Relaxed structures: GeTiO4

In GeTiO4, every Ge atom was replaced by Zr, Sn or Hf. Each began in the structure of GeTiO4, and the atoms and the lattice relaxed within its symmetry.

ZrTiO4 (P63mc), relaxed in PBEsol:
{"group": "P6_3mc", "cell": {"a": 6.138, "c": 10.007}, "sites": [["O", "2b", "1/3", "2/3", 0.2429], ["O", "6c", 0.013, 0.5065, 0.0023], ["Ti", "2b", "1/3", "2/3", 0.0624], ["Zr", "2b", "1/3", "2/3", 0.4378]]}

SnTiO4 (P63), relaxed in PBEsol:
{"group": "P6_3", "cell": {"a": 5.875, "c": 9.955}, "sites": [["O", "2b", "1/3", "2/3", 0.2434], ["O", "6c", 0.0133, 0.4266, 0.0021], ["Sn", "2b", "1/3", "2/3", 0.4372], ["Ti", "2b", "1/3", "2/3", 0.0631]]}

HfTiO4 (P63), relaxed in PBEsol:
{"group": "P6_3", "cell": {"a": 6.114, "c": 9.968}, "sites": [["Hf", "2b", "1/3", "2/3", 0.4378], ["O", "2b", "1/3", "2/3", 0.2435], ["O", "6c", 0.0119, 0.5025, 0.0021], ["Ti", "2b", "1/3", "2/3", 0.0624]]}

HfTiO4 (P63), held on the lattice of GeTiO4, relaxed in PBEsol (doubtful):
{"group": "P6_3", "cell": {"a": 5.611, "c": 9.439}, "sites": [["Hf", "2b", "1/3", "2/3", 0.4452], ["O", "2b", "1/3", "2/3", 0.2448], ["O", "6c", 0.0166, 0.3733, 0.0009], ["Ti", "2b", "1/3", "2/3", 0.0572]]}
